Relaxed structures: HfAu4Hg

In HfAu4Hg, a fraction x of the Au atoms was replaced by Li. Every composition used one cell of 6 atoms with 4 of these sites, and the atoms and the lattice relaxed.

HfAu4Hg (C2/m), relaxed in BEEF-vdW (VASP) (doubtful: it relaxed to a cell whose proportions differ from the given one's by over 8%):
{"group": "C2/m", "cell": {"a": 9.508, "b": 3.63, "c": 7.474, "beta": 111.32}, "sites": [["Au", "4i", 0.1635, 0.5, 0.8469], ["Au", "4i", 0.1637, 0.5, 0.3126], ["Hf", "2a", 0, 0, 0], ["Hg", "2c", 0, 0, 0.5]]}

HfAu4Hg (C2/m), relaxed in AM05 (SIESTA):
{"group": "C2/m", "cell": {"a": 9.363, "b": 3.683, "c": 6.692, "beta": 109.21}, "sites": [["Au", "4i", 0.1628, 0.5, 0.323], ["Au", "4i", 0.1675, 0.5, 0.8422], ["Hf", "2a", 0, 0, 0], ["Hg", "2c", 0, 0, 0.5]]}

HfLiAu3Hg (Cm), relaxed in r2SCAN (our DFT code):
{"group": "Cm", "cell": {"a": 9.51, "b": 3.662, "c": 6.755, "beta": 110.43}, "sites": [["Au", "2a", 0.1651, 0.5, 0.3326], ["Au", "2a", 0.3097, 0, 0.1269], ["Au", "2a", 0.357, 0, 0.709], ["Hf", "2a", 0.4992, 0.5, 0.0265], ["Hg", "2a", 0.0012, 0, 0.5064], ["Li", "2a", 0.1678, 0.5, 0.7986]]}

HfLiAu3Hg (Cm), relaxed in HSE06 (our DFT code):
{"group": "Cm", "cell": {"a": 9.461, "b": 3.686, "c": 6.682, "beta": 109.86}, "sites": [["Au", "2a", 0.1651, 0.5, 0.3323], ["Au", "2a", 0.3147, 0, 0.1308], ["Au", "2a", 0.3497, 0, 0.7048], ["Hf", "2a", 0.0015, 0, 0.022], ["Hg", "2a", 0.0006, 0, 0.5098], ["Li", "2a", 0.1684, 0.5, 0.8004]]}

HfLiAu3Hg (Cm), relaxed in HISS (our DFT code):
{"group": "Cm", "cell": {"a": 9.448, "b": 3.677, "c": 6.661, "beta": 109.77}, "sites": [["Au", "2a", 0.1651, 0.5, 0.3329], ["Au", "2a", 0.3158, 0, 0.1322], ["Au", "2a", 0.3486, 0, 0.7039], ["Hf", "2a", 0.0021, 0, 0.0213], ["Hg", "2a", 0.4998, 0.5, 0.5094], ["Li", "2a", 0.1686, 0.5, 0.8002]]}

HfLi2Au2Hg (Cm), relaxed in BEEF-vdW (VASP):
{"group": "Cm", "cell": {"a": 9.865, "b": 3.338, "c": 7.261, "beta": 108.45}, "sites": [["Au", "2a", 0.2725, 0, 0.1154], ["Au", "2a", 0.3587, 0, 0.7056], ["Hf", "2a", 0.4759, 0.5, 0.0294], ["Hg", "2a", 0.0211, 0, 0.4687], ["Li", "2a", 0.1552, 0.5, 0.8008], ["Li", "2a", 0.2167, 0.5, 0.3801]]}

HfLi2Au2Hg (Cm), relaxed in HSE06 (our DFT code):
{"group": "Cm", "cell": {"a": 9.624, "b": 3.328, "c": 7.108, "beta": 109.17}, "sites": [["Au", "2a", 0.2866, 0, 0.1266], ["Au", "2a", 0.3527, 0, 0.6964], ["Hf", "2a", 0.4813, 0.5, 0.0225], ["Hg", "2a", 0.0155, 0, 0.4755], ["Li", "2a", 0.1576, 0.5, 0.8003], ["Li", "2a", 0.2063, 0.5, 0.3787]]}

HfLi2Au2Hg (Cm), relaxed in HISS (our DFT code):
{"group": "Cm", "cell": {"a": 9.619, "b": 3.32, "c": 7.11, "beta": 109.32}, "sites": [["Au", "2a", 0.2884, 0, 0.1277], ["Au", "2a", 0.3518, 0, 0.6957], ["Hf", "2a", 0.4821, 0.5, 0.0219], ["Hg", "2a", 0.0148, 0, 0.476], ["Li", "2a", 0.1577, 0.5, 0.8001], ["Li", "2a", 0.2051, 0.5, 0.3785]]}

HfLi2Au2Hg (Cm), relaxed in AM05 (SIESTA):
{"group": "Cm", "cell": {"a": 9.541, "b": 3.272, "c": 6.926, "beta": 109.38}, "sites": [["Au", "2a", 0.2912, 0, 0.1324], ["Au", "2a", 0.3493, 0, 0.6918], ["Hf", "2a", 0.4864, 0.5, 0.0226], ["Hg", "2a", 0.0123, 0, 0.475], ["Li", "2a", 0.1588, 0.5, 0.801], ["Li", "2a", 0.2018, 0.5, 0.3772]]}

HfLi3AuHg (P3m1), relaxed in r2SCAN (our DFT code):
{"group": "P3m1", "cell": {"a": 4.686, "c": 5.786}, "sites": [["Au", "1c", "2/3", "1/3", 0.0837], ["Hf", "1a", 0, 0, 0.083], ["Hg", "1a", 0, 0, 0.583], ["Li", "1b", "1/3", "2/3", 0.329], ["Li", "1b", "1/3", "2/3", 0.8376], ["Li", "1c", "2/3", "1/3", 0.5838]]}

HfLi3AuHg (P3m1), relaxed in HSE06 (our DFT code):
{"group": "P3m1", "cell": {"a": 4.704, "c": 5.809}, "sites": [["Au", "1c", "2/3", "1/3", 0.9169], ["Hf", "1a", 0, 0, 0.9164], ["Hg", "1a", 0, 0, 0.4164], ["Li", "1b", "1/3", "2/3", 0.1598], ["Li", "1b", "1/3", "2/3", 0.6735], ["Li", "1c", "2/3", "1/3", 0.4171]]}

HfLi3AuHg (P3m1), relaxed in HISS (our DFT code):
{"group": "P3m1", "cell": {"a": 4.708, "c": 5.812}, "sites": [["Au", "1c", "2/3", "1/3", 0.9168], ["Hf", "1a", 0, 0, 0.9165], ["Hg", "1a", 0, 0, 0.4164], ["Li", "1b", "1/3", "2/3", 0.1597], ["Li", "1b", "1/3", "2/3", 0.6735], ["Li", "1c", "2/3", "1/3", 0.417]]}

HfLi4Hg (C2/m), relaxed in BEEF-vdW (VASP) (doubtful: it relaxed to a cell whose proportions differ from the given one's by over 8%):
{"group": "C2/m", "cell": {"a": 12.06, "b": 3.055, "c": 6.24, "beta": 104.94}, "sites": [["Hf", "2a", 0, 0, 0], ["Hg", "2c", 0, 0, 0.5], ["Li", "4i", 0.1629, 0.5, 0.3546], ["Li", "4i", 0.1821, 0.5, 0.8259]]}

HfLi4Hg (C2/m), relaxed in r2SCAN (our DFT code):
{"group": "C2/m", "cell": {"a": 12.734, "b": 2.993, "c": 6.076, "beta": 104.53}, "sites": [["Hf", "2a", 0, 0, 0], ["Hg", "2c", 0, 0, 0.5], ["Li", "4i", 0.1586, 0.5, 0.3592], ["Li", "4i", 0.1756, 0.5, 0.8239]]}

HfLi4Hg (C2/m), relaxed in HSE06 (our DFT code):
{"group": "C2/m", "cell": {"a": 12.778, "b": 2.964, "c": 6.114, "beta": 104.83}, "sites": [["Hf", "2a", 0, 0, 0], ["Hg", "2c", 0, 0, 0.5], ["Li", "4i", 0.1597, 0.5, 0.359], ["Li", "4i", 0.177, 0.5, 0.8255]]}

HfLi4Hg (C2/m), relaxed in HISS (our DFT code):
{"group": "C2/m", "cell": {"a": 12.749, "b": 2.986, "c": 6.123, "beta": 104.69}, "sites": [["Hf", "2a", 0, 0, 0], ["Hg", "2c", 0, 0, 0.5], ["Li", "4i", 0.1595, 0.5, 0.3595], ["Li", "4i", 0.1768, 0.5, 0.8244]]}

HfLi4Hg (C2/m), relaxed in AM05 (SIESTA):
{"group": "C2/m", "cell": {"a": 12.487, "b": 2.931, "c": 6.04, "beta": 104.68}, "sites": [["Hf", "2a", 0, 0, 0], ["Hg", "2c", 0, 0, 0.5], ["Li", "4i", 0.1606, 0.5, 0.3598], ["Li", "4i", 0.1775, 0.5, 0.8231]]}
